Hf3Ni2Al (Fd-3m)

The starting structure is that of Zr3Au2Al (Fd-3m), with Au replaced by Ni, and Zr replaced by Hf.

VASP relaxed the atoms and the lattice in PBE, with PBE PAW potentials (Al, Ni_pv, Hf_pv), a 520 eV cutoff, Gaussian smearing of 0.1 eV and 4×4×4 k-points along the computed cell's own vectors. The spins are collinear and spin–orbit coupling is left out, so no moment has an orbital part. An atom's moment is the part within a sphere round it, so the atoms' moments needn't add up to the cell's.

Computing times, on virtual CPUs of a shared server
Method | k-points | Work | Runs | Total CPU time
PBE (VASP) | 4×4×4 | 1 cell of 24 atoms, relaxed | 4 | 3.2 h
A total includes any relaxation, mostly from another method's geometry, and further runs for band edges, spin states, other properties or references, whose cells and meshes can differ.

The PBE formation energy is against the pure elements, each relaxed by the same method, and has no fitted corrections. In a test on known compounds, such values lay typically 0.05 eV per atom from measured enthalpies, and over 0.18 in one case of ten. It doesn't show whether the crystal is stable against other compounds.

Net spin moment of the 24-atom cell: PBE gives 0.00 μB
Formation energy: PBE gives −0.453 eV/atom
Volume: PBE gives 16.73 Å³ per atom

In PBE the state given has no atom with a moment of 0.1 μB or more, and no gap or one of under 0.1 eV. Its spins started with sizes of 1.5 μB on Ni. The crystal was first relaxed from a start with parallel spins, and two other patterns of signs were then tried at that geometry. Both ended with much the same moments as the first. An order that wasn't tried may lie lower. The relaxation kept the symmetry of the atoms and their starting spins. Any distortions of under 0.02 Å were then averaged out.

The crystal is cubic, Fd-3m (No. 227, origin choice 1), with a = 11.710 Å. These and the sites are of the conventional cell, and the computed one has 24 atoms.

Element | Site | Position | Spin moment in PBE (μB)
Al | 16d | 0.1250, 0.1250, 0.6250 | 0.00
Ni | 32e | 0.0855, 0.0855, 0.4145 | 0.00
Hf | 48f | 0, 0, 0.1957 | 0.00